Magnetic moments of CsTmCoS3 (Cmcm)

The starting structure is Materials Project mp-561722.

VASP relaxed the atoms and the lattice in PBE, with PBE PAW potentials (S, Co, Cs_sv, Tm_3), a 520 eV cutoff, Gaussian smearing of 0.05 eV and 3×3×2 k-points along the computed cell's own vectors. The spins are collinear and spin–orbit coupling is left out, so no moment has an orbital part. An atom's moment is the part within a sphere round it, so the atoms' moments needn't add up to the cell's. In a test, such moments on V to Ni lay typically 0.2 to 0.4 μB from measured ordered moments. In a test, a search of spin orders like the one below ended with antiparallel spins for three in four known antiferromagnets, and with parallel ones for seven in eight ferromagnets.

Computing times, on virtual CPUs of a shared server
Method | k-points | Work | Runs | Total CPU time
PBE (VASP) | 3×3×2 | 1 cell of 24 atoms, relaxed | 10 | 7.6 h
A total includes any relaxation, mostly from another method's geometry, and further runs for band edges, spin states, other properties or references, whose cells and meshes can differ.

The 4f electrons of Tm are frozen in the core, as in Tm³⁺, so no computed moment includes theirs. By Hund's rules the free ion has 7 μB, from spin and orbit together, and a crystal's field can lower that. The PBE formation energy is against the pure elements, each relaxed by the same method. It includes the fitted corrections of Wang et al. (2021) that the Materials Project uses: −0.503 eV for each S. In a test on known compounds, such values lay typically 0.05 eV per atom from measured enthalpies, and over 0.18 in one case of ten. It doesn't show whether the crystal is stable against other compounds.

The crystal is orthorhombic (Cmcm). Its 24-atom cell in fractional coordinates:
a, b, c = 7.853, 8.059, 10.379 Å; α, β, γ = 90°, 90°, 75.9°
S 0.1948 0.2207 0.9329
S 0.3052 0.7793 0.4329
S 0.1948 0.2207 0.5671
S 0.3052 0.7793 0.0671
S 0.4749 0.1005 0.25
S 0.0251 0.8995 0.75
S 0.6948 0.2207 0.9329
S 0.8052 0.7793 0.4329
S 0.6948 0.2207 0.5671
S 0.8052 0.7793 0.0671
S 0.9749 0.1005 0.25
S 0.5251 0.8995 0.75
Co 0.2652 0.9392 0.25
Co 0.2348 0.0608 0.75
Co 0.7652 0.9392 0.25
Co 0.7348 0.0608 0.75
Cs 0.1295 0.4819 0.25
Cs 0.3705 0.5181 0.75
Cs 0.6295 0.4819 0.25
Cs 0.8705 0.5181 0.75
Tm 0 0 0.5
Tm 0 0 0
Tm 0.5 0 0.5
Tm 0.5 0 0

Spin moments in μB, without the 4f electrons of Tm, in the same order of atoms:
PBE: −0.10 0.10 −0.10 0.10 0.00 0.00 0.10 −0.10 0.10 −0.10 0.00 0.00 2.05 −2.05 −2.05 2.05 0.00 0.00 0.00 0.00 0.00 0.00 0.00 0.00

Net spin moment of the 24-atom cell, without the 4f electrons of Tm: PBE gives 0.00 μB
Formation energy: PBE gives −1.564 eV/atom
Volume: PBE gives 26.55 Å³ per atom

In PBE the state given has antiparallel spins that cancel, and a gap at the computed k-points. Its spins started with sizes of 4 μB on Co. The cell was doubled to hold this order. The crystal was first relaxed from a start with parallel spins, and two other patterns of signs were then tried at that geometry. The lower lay 31 meV per atom of Co below the first state, so it was relaxed in its turn and is the one given. The first had parallel spins, with a net moment of 12.00 μB for this cell. An order that wasn't tried may lie lower. The relaxation kept the symmetry of the atoms and their starting spins. Any distortions of under 0.02 Å were then averaged out.